Crystal record: TlCuSe (P4/nmm)

The starting structure is a calculated one from the Open Quantum Materials Database.

Method
r2SCAN+rVV10: meta-GGA DFT (VASP), gave the structure
HSE06: hybrid DFT (VASP), at the r2SCAN+rVV10 geometry
rev-vdW-DF2: plane-wave DFT (Quantum ESPRESSO), relaxed for itself
MS0: meta-GGA DFT (VASP), at the r2SCAN+rVV10 geometry

Computing times, on virtual CPUs of a shared Intel Xeon server
Method | k-points | One run
r2SCAN+rVV10 (VASP) | 6×6×3 | not given
rev-vdW-DF2 (Quantum ESPRESSO) | 6×6×3 | 2.1 min on 6 CPUs
MS0 (VASP) | 6×6×3 | not given
HSE06 (VASP) | 3×3×2 | not given
HSE12s (VASP) | 3×3×2 | not given
One run is the wall time to compute the 6-atom cell from scratch, at fixed geometry with those k-points, plus any analysis of its bands, orbitals and charges, which differs between methods.

Spin-orbit coupling is left out of the properties listed below, though the crystal holds Tl. MS0 is the first meta-GGA “made simple”. MS0 typically makes a semiconductor's gap 0.6 eV too narrow.

Properties
Band gap (eV): r2SCAN+rVV10 gives 0.09, HSE06 gives 0.43, rev-vdW-DF2 gives 0.00, MS0 gives 0.00
Formation energy (eV/atom): r2SCAN+rVV10 gives −0.292, rev-vdW-DF2 gives −0.208
Volume per atom (Å³): r2SCAN+rVV10 gives 22.40, rev-vdW-DF2 gives 22.60

Experiment
The measured lattice constant a is 4.087 Å (Aliev et al., 2016), while r2SCAN+rVV10 gives 4.022 Å. The measured lattice constant c is 8.195 Å (Aliev et al., 2016), while r2SCAN+rVV10 gives 8.307 Å. The measured volume per atom is 22.81 Å³ (Aliev et al., 2016), while r2SCAN+rVV10 gives 22.40 Å³. The measured formation enthalpy is −0.2811 eV/atom at 298 K (quoted by Babanly et al., 2024; it is an enthalpy at finite temperature), while r2SCAN+rVV10 gives −0.292 eV/atom.

Structure
The crystal is tetragonal, P4/nmm (No. 129, origin choice 1), with a = 4.022 Å, c = 8.307 Å. Its sites are Cu 2a (0, 0, 0); Se 2c (0, 1/2, 0.180); Tl 2c (1/2, 0, 0.348). Tl has 4 Se at 3.17 Å.